Relaxed structures: RbAlO2

In RbAlO2, every Al atom was replaced by Sc or Ga. Each began in the structure of RbAlO2, and the atoms and the lattice relaxed within its symmetry.

RbAlO2 (I-42d), relaxed in PBEsol (VASP):
{"group": "I-42d", "cell": {"a": 5.596, "c": 7.863}, "sites": [["Al", "4b", 0, 0, 0.5], ["O", "8d", 0.0775, 0.25, 0.625], ["Rb", "4a", 0, 0, 0]]}

RbAlO2 (I-42d), relaxed in N12 (VASP):
{"group": "I-42d", "cell": {"a": 5.567, "c": 7.867}, "sites": [["Al", "4b", 0, 0, 0.5], ["O", "8d", 0.0662, 0.25, 0.625], ["Rb", "4a", 0, 0, 0]]}

RbAlO2 (I-42d), relaxed in HSEsol (VASP):
{"group": "I-42d", "cell": {"a": 5.56, "c": 7.816}, "sites": [["Al", "4b", 0, 0, 0.5], ["O", "8d", 0.074, 0.25, 0.625], ["Rb", "4a", 0, 0, 0]]}

RbAlO2 (I-42d), relaxed in AM05 (SIESTA):
{"group": "I-42d", "cell": {"a": 5.634, "c": 7.92}, "sites": [["Al", "4b", 0, 0, 0.5], ["O", "8d", 0.0742, 0.25, 0.625], ["Rb", "4a", 0, 0, 0]]}

RbScO2 (I-42d), relaxed in PBEsol (VASP):
{"group": "I-42d", "cell": {"a": 5.935, "c": 8.519}, "sites": [["O", "8d", 0.1277, 0.25, 0.625], ["Rb", "4a", 0, 0, 0], ["Sc", "4b", 0, 0, 0.5]]}

RbScO2 (I-42d), relaxed in r2SCAN (VASP):
{"group": "I-42d", "cell": {"a": 5.994, "c": 8.52}, "sites": [["O", "8d", 0.1256, 0.25, 0.625], ["Rb", "4a", 0, 0, 0], ["Sc", "4b", 0, 0, 0.5]]}

RbScO2 (I-42d), relaxed in N12 (VASP):
{"group": "I-42d", "cell": {"a": 5.915, "c": 8.603}, "sites": [["O", "8d", 0.1223, 0.25, 0.625], ["Rb", "4a", 0, 0, 0], ["Sc", "4b", 0, 0, 0.5]]}

RbScO2 (I-42d), relaxed in HSEsol (VASP):
{"group": "I-42d", "cell": {"a": 5.921, "c": 8.499}, "sites": [["O", "8d", 0.1267, 0.25, 0.625], ["Rb", "4a", 0, 0, 0], ["Sc", "4b", 0, 0, 0.5]]}

RbScO2 (I-42d), relaxed in AM05 (SIESTA):
{"group": "I-42d", "cell": {"a": 5.96, "c": 8.573}, "sites": [["O", "8d", 0.124, 0.25, 0.625], ["Rb", "4a", 0, 0, 0], ["Sc", "4b", 0, 0, 0.5]]}

RbGaO2 (I-42d), relaxed in PBEsol (VASP):
{"group": "I-42d", "cell": {"a": 5.772, "c": 7.729}, "sites": [["Ga", "4b", 0, 0, 0.5], ["O", "8d", 0.1127, 0.25, 0.625], ["Rb", "4a", 0, 0, 0]]}

RbGaO2 (I-42d), relaxed in r2SCAN (VASP):
{"group": "I-42d", "cell": {"a": 5.795, "c": 7.783}, "sites": [["Ga", "4b", 0, 0, 0.5], ["O", "8d", 0.1076, 0.25, 0.625], ["Rb", "4a", 0, 0, 0]]}

RbGaO2 (I-42d), relaxed in N12 (VASP):
{"group": "I-42d", "cell": {"a": 5.736, "c": 7.863}, "sites": [["Ga", "4b", 0, 0, 0.5], ["O", "8d", 0.1062, 0.25, 0.625], ["Rb", "4a", 0, 0, 0]]}

RbGaO2 (I-42d), relaxed in HSEsol (VASP):
{"group": "I-42d", "cell": {"a": 5.722, "c": 7.752}, "sites": [["Ga", "4b", 0, 0, 0.5], ["O", "8d", 0.1078, 0.25, 0.625], ["Rb", "4a", 0, 0, 0]]}

RbGaO2 (I-42d), relaxed in AM05 (SIESTA):
{"group": "I-42d", "cell": {"a": 5.816, "c": 7.759}, "sites": [["Ga", "4b", 0, 0, 0.5], ["O", "8d", 0.1146, 0.25, 0.625], ["Rb", "4a", 0, 0, 0]]}

RbScO2 (I-42d), held on the lattice of RbAlO2, relaxed in HSE06 (VASP):
{"group": "I-42d", "cell": {"a": 5.609, "c": 7.913}, "sites": [["O", "8d", 0.1528, 0.25, 0.625], ["Rb", "4a", 0, 0, 0], ["Sc", "4b", 0, 0, 0.5]]}

RbScO2 (I-42d), held on the lattice of RbAlO2, relaxed in PBEsol (VASP):
{"group": "I-42d", "cell": {"a": 5.596, "c": 7.863}, "sites": [["O", "8d", 0.1551, 0.25, 0.625], ["Rb", "4a", 0, 0, 0], ["Sc", "4b", 0, 0, 0.5]]}

RbScO2 (I-42d), held on the lattice of RbAlO2, relaxed in r2SCAN (VASP):
{"group": "I-42d", "cell": {"a": 5.606, "c": 7.884}, "sites": [["O", "8d", 0.1546, 0.25, 0.625], ["Rb", "4a", 0, 0, 0], ["Sc", "4b", 0, 0, 0.5]]}

RbScO2 (I-42d), held on the lattice of RbAlO2, relaxed in N12 (VASP):
{"group": "I-42d", "cell": {"a": 5.566, "c": 7.868}, "sites": [["O", "8d", 0.1525, 0.25, 0.625], ["Rb", "4a", 0, 0, 0], ["Sc", "4b", 0, 0, 0.5]]}

RbScO2 (I-42d), held on the lattice of RbAlO2, relaxed in HSEsol (VASP):
{"group": "I-42d", "cell": {"a": 5.56, "c": 7.817}, "sites": [["O", "8d", 0.1555, 0.25, 0.625], ["Rb", "4a", 0, 0, 0], ["Sc", "4b", 0, 0, 0.5]]}

RbScO2 (I-42d), held on the lattice of RbAlO2, relaxed in AM05 (SIESTA):
{"group": "I-42d", "cell": {"a": 5.634, "c": 7.92}, "sites": [["O", "8d", 0.1514, 0.25, 0.625], ["Rb", "4a", 0, 0, 0], ["Sc", "4b", 0, 0, 0.5]]}
